Relaxed structures: MgAl4

Films of MgAl4 with (001) faces were cut to different thicknesses. Each has the bulk's composition, and bare surfaces. Indices refer to the conventional cell of the ordered crystal (C2/m). On the cubic axes of the simpler crystal in which Mg and Al aren't told apart, (001) is of the type {311}. The in-plane lattice was held at the bulk's, and all atoms relaxed.

The (001) surface of MgAl4 (C2/m), 6.2 Å film, relaxed in PBEsol (VASP):
5
Lattice="2.8706 0 0 -1.4353 4.826 0 0 0 18.0619" pbc="T T F"
Al 1.435 1.33 6.495
Al 1.435 3.975 7.665
Mg 0 1.74 9.031
Al 0 4.331 10.397
Al 1.435 2.15 11.567

The (001) surface of MgAl4 (C2/m), 12.5 Å film, relaxed in PBEsol (VASP):
10
Lattice="2.8706 0 0 -1.4353 4.826 0 0 0 24.2924" pbc="T T F"
Al 1.435 1.326 6.527
Al 1.435 3.976 7.668
Mg 0 1.767 9.05
Al 0 4.357 10.289
Al 1.435 2.174 11.587
Al 1.435 4.785 12.706
Al 0 2.603 14.003
Mg 1.435 0.366 15.243
Al 1.435 2.984 16.625
Al 0 0.808 17.765

The (001) surface of MgAl4 (C2/m), 18.7 Å film, relaxed in PBEsol (VASP):
15
Lattice="2.8706 0 0 -1.4353 4.826 0 0 0 30.5229" pbc="T T F"
Al 1.435 1.358 6.597
Al 1.435 4 7.729
Mg 0 1.778 9.105
Al 0 4.358 10.354
Al 1.435 2.16 11.618
Al 1.435 4.774 12.745
Al 0 2.606 14.001
Mg 1.435 0.394 15.261
Al 1.435 3.007 16.522
Al 0 0.839 17.778
Al 0 3.453 18.905
Al 1.435 1.255 20.169
Mg 1.435 3.836 21.418
Al 0 1.613 22.794
Al 0 4.256 23.926
